Monoclinic Al4P2AsSb from first principles

This crystal was derived from In4P2AsSb (Cm; itself made from In2AsSb by substitution) by replacing In by Al.

The DFT code relaxed the cell in PBEsol, with the DFT code's soft PAW datasets, plane waves to 420 eV, Gaussian smearing of 0.02 eV. That geometry also served for the hybrid HSE06. A copy was also relaxed with the machine-learned potential PET-OMAD-S.

Computing times, on virtual CPUs of a shared Intel Xeon (Granite Rapids) server
Method | k-points | One run
PBEsol | 6×6×4 | 84 s on 1 CPU
HSE06 | 4×4×2 | 5.1 min on 1 CPU
PET-OMAD-S | n/a | under 1 s on 1 CPU
One run is the wall time to compute the 8-atom cell from scratch, at fixed geometry with those k-points, plus any analysis of its bands, orbitals and charges, which differs between methods.

The formation energy's elemental references include orthorhombic P.

The crystal is monoclinic, Cm (No. 8), with a = 13.324 Å, b = 4.023 Å, c = 6.968 Å, β = 100.1°. Its sites are P 2a (0.3085, 0, 0.428), 2a (0.5630, 0, 0.189); As 2a (0.8152, 0, 0.947); Al 2a (0.0019, 0, 0.023), 2a (0.2637, 0, 0.747), 2a (0.4896, 0, 0.473), 2a (0.7450, 0, 0.257); Sb 2a (0.0631, 0, 0.686).

Band gap (eV): PBEsol gives 0.75, HSE06 gives 1.45
Formation energy (eV/atom): PBEsol gives −0.392, PET-OMAD-S gives −0.391
Volume per atom (Å³): PBEsol gives 22.98, PET-OMAD-S gives 22.95
Bulk modulus (GPa): PBEsol gives 73, PET-OMAD-S gives 69

In PBEsol the gap is indirect; the valence edge is mainly Sb p; the conduction edge is mainly Al p.

At 0 K, PBEsol finds no imaginary vibration at the zone centre.